La2Pd2ZnSn (Pmc21)

La2Pd2ZnSn was derived from LaPdZn (Pnma) by replacing 50% of the Zn by Sn in an ordered pattern.

Method
The geometry is from r2SCAN (500 eV cutoff) under symmetry constraints. Values from the hybrid HSE06, PBEsol and the machine-learned potential PET-MAD-S 1.6 follow a separate relaxation.

Computing times, on virtual CPUs of a shared AMD EPYC server
Method | k-points | One run
r2SCAN | 5×8×4 | 2.8 min on 1 CPU
PBEsol | 5×8×4 | 98 s on 1 CPU
r2SCAN+SOC | 5×8×4 | 3.2 min on 4 CPUs
HSE06 | 5×8×4 | 2.9 min on 8 CPUs
HSEsol | 5×8×4 | 2.7 min on 8 CPUs
PET-MAD-S 1.6 | n/a | under 1 s on 1 CPU
One run is the wall time to compute the 12-atom cell from scratch, at fixed geometry with those k-points, plus any analysis of its bands, orbitals and charges, which differs between methods.

HSE06 tends to make a metal's bands too wide and its moments too large, so a GGA is often nearer to measurement. The density of states is a broadened average over interpolated bands, and can be 20% or more from the value at the Fermi level itself.

Structure
The crystal is orthorhombic, Pmc21 (No. 26), with a = 4.621 Å, b = 8.060 Å, c = 7.453 Å. Its sites are Zn 2b (1/2, 0.172, 0.824); Sn 2a (0, 0.328, 0.163); Pd 2b (1/2, 0.146, 0.230), 2a (0, 0.660, 0.287); La 2b (1/2, 0.445, 0.472), 2a (0, 0.054, 0.524).

Stability
At 0 K, PBEsol finds no imaginary vibration at the zone centre. Its r2SCAN energy of mixing from LaPdZn and LaPdSn in the Pnma structure is +17 meV/atom.

Properties
Property | r2SCAN | HSE06 | PBEsol | PET-MAD-S 1.6
Formation energy (eV/atom) | −0.835 | −0.931 | −0.792 | −0.837
Volume per atom (Å³) | 23.13 | 23.16 | 22.18 | 23.25
Bulk modulus (GPa) | 73 | n/a | 85 | 56
Density of states within 0.4 eV of E_F (states/eV per atom) | 0.59 | 0.46 | 0.62 | n/a
Shear modulus (GPa) | 17 | n/a | 21 | 17
Debye temperature from elasticity (K) | 173 | n/a | 189 | 173

It has no band gap in r2SCAN. It has none in HSE06 or HSEsol either.